In2SeSH2 (P1)

In2SeSH2 was built from GaSH (P1) by replacing Ga by In, then making a 1 + 1 superlattice of S and Se (010) planes (on the ordered crystal's own axes).

Method
Structure relaxed by HSE06+D3 in the program VASP. Relaxed separately: r2SCAN+D3(BJ) (VASP).

Computing times, on virtual CPUs of a shared Intel Xeon server
Method | k-points | One run
HSE06+D3 (VASP) | 4×4×2 | not given
r2SCAN+D3(BJ) (VASP) | 8×8×3 | not given
MS2 (GPAW) | 8×8×3 | 3.7 min on 8 CPUs
MS0 (VASP) | 8×8×3 | not given
M05 (VASP) | 4×4×2 | not given
One run is the wall time to compute the 6-atom cell from scratch, at fixed geometry with those k-points, plus any analysis of its bands, orbitals and charges, which differs between methods. Semilocal runs correct the energies, forces and stresses of HSE06+D3 (VASP) for a coarse k-mesh, and a single run's time leaves them out.

The formation energy's elemental references include the S8 molecule. HSE06+D3 (VASP): In tests on layered crystals, this functional mostly had a layer's own lattice within 1%, but put the layers 2 to 3% too far apart. The HSE06+D3 k-mesh is coarse, which can put its gap about 0.05 eV off.

Structure
The crystal is triclinic (P1). Its primitive cell in JSON:
{"lattice_angstrom": [[1.9696, -3.4173, -0.0038], [-3.9448, 0.0013, 0.0078], [0.0202, 0.0003, -10.6561]], "species": ["H", "H", "Se", "S", "In", "In"], "fractional": [[0.0804, 0.0928, 0.6086], [0.9276, 0.8816, 0.6075], [0.6685, 0.3359, 0.8687], [0.6686, 0.3412, 0.3565], [0.0018, 0.0036, 0.9903], [0.0019, 0.0065, 0.2521]]}

Properties
Property | Method and value
Band gap (eV) | HSE06+D3 gives 2.42, r2SCAN+D3(BJ) gives 2.00
Formation energy (eV/atom) | r2SCAN+D3(BJ) gives −0.453
Volume per atom (Å³) | HSE06+D3 gives 23.94, r2SCAN+D3(BJ) gives 23.28

In HSE06+D3 the gap is nearly direct. The machine-learned potential PET-OMAD-S+D3(BJ) disagrees on the volume per atom, giving 20.89 Å³. M05 typically makes a semiconductor's gap 0.8 eV too wide. The hybrid M05 in the program VASP disagrees on the band gap, giving 3.25 eV.

Stability
At 0 K, the machine-learned potential PET-OMAD-S+D3(BJ) finds it unstable, with imaginary vibration in a supercell of 24 atoms (down to 63i cm⁻¹).